Computed properties of MnZnCl2 (C2/m)

This crystal was built from MnHgCl2 (C2/m) by replacing Hg by Zn.

Structure relaxed by PBEsol in our DFT code. Relaxed separately: r2SCAN (our DFT code) and the hybrid HISS (our DFT code).

Computing times, on virtual CPUs of a shared AMD EPYC server
Method | k-points | One run
PBEsol (our DFT code) | 7×4×7 | 66 s on 1 CPU
r2SCAN (our DFT code) | 7×4×7 | 56 s on 1 CPU
HISS (our DFT code) | 4×3×4 | 58 s on 2 CPUs
HSE06 (our DFT code) | 4×3×4 | 55 s on 2 CPUs
PBEsol+DMFT (w2dynamics) | 12×12×4 | not given
One run is the wall time to compute the 8-atom cell from scratch, at fixed geometry with those k-points, plus any analysis of its bands, orbitals and charges, which differs between methods. Semilocal runs correct the energies, forces and stresses of HISS (our DFT code) and HSE06 (our DFT code) for a coarse k-mesh, and a single run's time leaves them out. DMFT's k-points and times are for primitive cells, which can have fewer atoms, and one run covers its bands and all the iterations of its loop.

A machine-learned potential finds that this structure, once disturbed, distorts and gains at least 51 meV per atom. The relaxed crystal lies within 0.1 Å of the higher symmetry R-3m. In a test of crystals so near a higher symmetry, about one in twenty had stopped over 1 meV per atom short of its minimum. The formation energy's elemental references include antiferromagnetic fcc Mn. HISS is a doubly range-separated hybrid on PBE, with exact exchange only at middle range. Bulk MnZnCl2 was computed with one antiparallel order, which can lower its symmetry. At its relaxed geometry under PBEsol, the parallel order ends about 30 meV per magnetic atom higher, and no other order was tried.

data_MnZnCl2
_symmetry_space_group_name_H-M 'C2/m'
_symmetry_Int_Tables_number 12
_cell_length_a 6.07
_cell_length_b 3.531
_cell_length_c 9.27
_cell_angle_alpha 90
_cell_angle_beta 102.63
_cell_angle_gamma 90
loop_
_atom_site_label
_atom_site_fract_x
_atom_site_fract_y
_atom_site_fract_z
Cl1 0.2179 0 0.6583
Mn1 0 0.5 0.5
Zn1 0 0 0

Mn has 6 Cl at 2.48 to 2.49 Å.

Property | Method and value
Band gap (eV) | PBEsol gives 0.00, r2SCAN gives 0.76
Formation energy (eV/atom) | PBEsol gives −0.491, r2SCAN gives −0.916
Volume per atom (Å³) | PBEsol gives 24.23, r2SCAN gives 26.87, HISS gives 29.71
Bulk modulus (GPa) | PBEsol gives 11
Harmonic-mean hole mass (m_e) | r2SCAN gives 0.56
Shear modulus (GPa) | PBEsol gives 6

It has no band gap in PBEsol. Local-orbital WC in the program SIESTA disagrees on the volume per atom, giving 20.49 Å³. The machine-learned potential SevenNet-0 has no result, as it relaxes the crystal to another structure. Dynamical mean-field theory (PBEsol+DMFT in w2dynamics; U = 6.8 eV and J = 0.76 eV on Mn d; a static U of 4 eV on Cl p) describes the paramagnet at 600 K. Such results depend on U and J, and a gap is typically 0.6 eV off. The paramagnet is an insulator, whose gap is set by a wide band with few states. It has a gap of about 1.1 eV and unscreened d moments of up to 4.9 μB.

At 0 K, PBEsol finds it unstable, with imaginary vibration at the zone centre (down to 50i cm⁻¹).